Hexagonal BaRh2Cu3 from first principles

BaRh2Cu3 was modelled from BaRh2Zn3 (P6/mmm) by replacing Zn by Cu.

Our DFT code relaxed the cell in r2SCAN, with our DFT code's soft PAW datasets, plane waves to 500 eV, Gaussian smearing of 0.1 eV. A copy was also relaxed with the hybrid HSE06 (our DFT code), PBEsol (our DFT code) and the machine-learned potential SevenNet-0.

Computing times, on virtual CPUs of a shared AMD EPYC server
Method | k-points | One run
r2SCAN (our DFT code) | 8×8×10 | 46 s on 1 CPU
r2SCAN (GPAW) | 8×8×10 | not given
PBEsol (our DFT code) | 8×8×10 | 39 s on 1 CPU
MVS (VASP) | 8×8×10 | not given
r2SCAN+SOC (our DFT code) | 8×8×10 | 62 s on 2 CPUs
HSE06 (our DFT code) | 7×7×8 | 53 s on 6 CPUs
SevenNet-0 | n/a | under 1 s on 1 CPU
One run is the wall time to compute the 6-atom cell from scratch, at fixed geometry with those k-points, plus any analysis of its bands, orbitals and charges, which differs between methods.

The cell's proportions changed by 24% as it relaxed. A machine-learned potential finds that this structure, once disturbed, distorts and gains at least 8 meV per atom. HSE06 tends to make a metal's bands too wide and its moments too large, so a GGA is often nearer to measurement. The density of states is a broadened average over interpolated bands, and can be 20% or more from the value at the Fermi level itself.

data_BaRh2Cu3
_symmetry_space_group_name_H-M 'P6/mmm'
_symmetry_Int_Tables_number 191
_cell_length_a 5.19
_cell_length_b 5.19
_cell_length_c 4.284
_cell_angle_alpha 90
_cell_angle_beta 90
_cell_angle_gamma 120
loop_
_atom_site_label
_atom_site_fract_x
_atom_site_fract_y
_atom_site_fract_z
Cu1 0 0.5 0.5
Rh1 0.3333 0.6667 0
Ba1 0 0 0

At 0 K, PBEsol finds no imaginary vibration at the zone centre.

Property | r2SCAN | HSE06 | PBEsol | SevenNet-0
Formation energy (eV/atom) | 0.004 | −0.043 | 0.025 | −0.051
Volume per atom (Å³) | 16.66 | 16.77 | 16.15 | 17.55
Bulk modulus (GPa) | n/a | 100 | 117 | 97
Density of states at E_F (states/eV per atom) | 0.75 | 0.43 | 0.75 | n/a
Shear modulus (GPa) | n/a | 34 | 43 | 41
Debye temperature from elasticity (K) | n/a | 255 | 286 | 284
Highest phonon at Γ (cm⁻¹) | n/a | 230 | 241 | 250

It has no band gap in r2SCAN, and the states at the Fermi level are mainly Rh d. It has none in HSE06 either. In GPAW, r2SCAN gives a volume per atom of 17.05 Å³ and a density of states at E_F of 0.86 states/eV per atom.